Relaxed structures: AlN

Hydrostatic pressure was applied to AlN. The atoms and the lattice relaxed at each pressure.

AlN (P42/mnm), relaxed in OFR2 (VASP):
{"group": "P4_2/mnm", "cell": {"a": 5.298, "c": 3.108}, "sites": [["Al", "4f", 0.1772, 0.1772, 0], ["N", "4g", 0.1846, 0.8154, 0]]}

AlN (P42/mnm), relaxed in r2SCAN+rVV10 (VASP):
{"group": "P4_2/mnm", "cell": {"a": 5.275, "c": 3.097}, "sites": [["Al", "4f", 0.1769, 0.1769, 0], ["N", "4g", 0.1849, 0.8151, 0]]}

AlN (P42/mnm), at 3 GPa, relaxed in r2SCAN (VASP):
{"group": "P4_2/mnm", "cell": {"a": 5.252, "c": 3.088}, "sites": [["Al", "4f", 0.1768, 0.1768, 0], ["N", "4g", 0.1852, 0.8148, 0]]}

AlN (P42/mnm), at 3 GPa, relaxed in PBEsol (Quantum ESPRESSO):
{"group": "P4_2/mnm", "cell": {"a": 5.265, "c": 3.1}, "sites": [["Al", "4f", 0.1773, 0.1773, 0], ["N", "4g", 0.185, 0.815, 0]]}

AlN (P42/mnm), at 3 GPa, relaxed in OFR2 (VASP):
{"group": "P4_2/mnm", "cell": {"a": 5.266, "c": 3.097}, "sites": [["Al", "4f", 0.1773, 0.1773, 0], ["N", "4g", 0.1849, 0.8151, 0]]}

AlN (P42/mnm), at 3 GPa, relaxed in r2SCAN+rVV10 (VASP):
{"group": "P4_2/mnm", "cell": {"a": 5.245, "c": 3.087}, "sites": [["Al", "4f", 0.1771, 0.1771, 0], ["N", "4g", 0.1852, 0.8148, 0]]}

AlN (P42/mnm), at 6 GPa, relaxed in r2SCAN (VASP):
{"group": "P4_2/mnm", "cell": {"a": 5.223, "c": 3.079}, "sites": [["Al", "4f", 0.177, 0.177, 0], ["N", "4g", 0.1854, 0.8146, 0]]}

AlN (P42/mnm), at 6 GPa, relaxed in PBEsol (Quantum ESPRESSO):
{"group": "P4_2/mnm", "cell": {"a": 5.235, "c": 3.091}, "sites": [["Al", "4f", 0.1774, 0.1774, 0], ["N", "4g", 0.1853, 0.8147, 0]]}

AlN (P42/mnm), at 6 GPa, relaxed in OFR2 (VASP):
{"group": "P4_2/mnm", "cell": {"a": 5.236, "c": 3.088}, "sites": [["Al", "4f", 0.1774, 0.1774, 0], ["N", "4g", 0.1852, 0.8148, 0]]}

AlN (P42/mnm), at 6 GPa, relaxed in r2SCAN+rVV10 (VASP):
{"group": "P4_2/mnm", "cell": {"a": 5.216, "c": 3.078}, "sites": [["Al", "4f", 0.1772, 0.1772, 0], ["N", "4g", 0.1854, 0.8146, 0]]}

AlN (P42/mnm), at 12 GPa, relaxed in r2SCAN (VASP):
{"group": "P4_2/mnm", "cell": {"a": 5.169, "c": 3.063}, "sites": [["Al", "4f", 0.1771, 0.1771, 0], ["N", "4g", 0.1861, 0.8139, 0]]}

AlN (P42/mnm), at 12 GPa, relaxed in PBEsol (Quantum ESPRESSO):
{"group": "P4_2/mnm", "cell": {"a": 5.176, "c": 3.076}, "sites": [["Al", "4f", 0.1778, 0.1778, 0], ["N", "4g", 0.186, 0.814, 0]]}

AlN (P42/mnm), at 12 GPa, relaxed in OFR2 (VASP):
{"group": "P4_2/mnm", "cell": {"a": 5.179, "c": 3.072}, "sites": [["Al", "4f", 0.1777, 0.1777, 0], ["N", "4g", 0.1858, 0.8142, 0]]}

AlN (P42/mnm), at 12 GPa, relaxed in r2SCAN+rVV10 (VASP):
{"group": "P4_2/mnm", "cell": {"a": 5.162, "c": 3.063}, "sites": [["Al", "4f", 0.1775, 0.1775, 0], ["N", "4g", 0.186, 0.814, 0]]}
